Relaxed structures: PtNi6CuAl8

In PtNi6CuAl8, every Ni atom was replaced by Co, Ru or Ag. Each began in the structure of PtNi6CuAl8, and the atoms and the lattice relaxed within its symmetry.

PtNi6CuAl8 (Pmmm), relaxed in LDA (VASP):
{"group": "Pmmm", "cell": {"a": 2.875, "b": 5.673, "c": 11.679}, "sites": [["Al", "4u", 0, 0.2492, 0.3795], ["Al", "4u", 0, 0.2552, 0.1388], ["Cu", "1f", 0.5, 0.5, 0], ["Ni", "1d", 0.5, 0, 0.5], ["Ni", "1h", 0.5, 0.5, 0.5], ["Ni", "2s", 0.5, 0, 0.2573], ["Ni", "2t", 0.5, 0.5, 0.2591], ["Pt", "1b", 0.5, 0, 0]]}

PtAg6CuAl8 (Pmmm), held on the lattice of PtNi6CuAl8, relaxed in LDA (VASP):
{"group": "Pmmm", "cell": {"a": 2.874, "b": 5.673, "c": 11.679}, "sites": [["Ag", "1d", 0.5, 0, 0.5], ["Ag", "1h", 0.5, 0.5, 0.5], ["Ag", "2s", 0.5, 0, 0.2426], ["Ag", "2t", 0.5, 0.5, 0.2473], ["Al", "4u", 0, 0.2466, 0.3715], ["Al", "4u", 0, 0.2626, 0.1151], ["Cu", "1f", 0.5, 0.5, 0], ["Pt", "1b", 0.5, 0, 0]]}
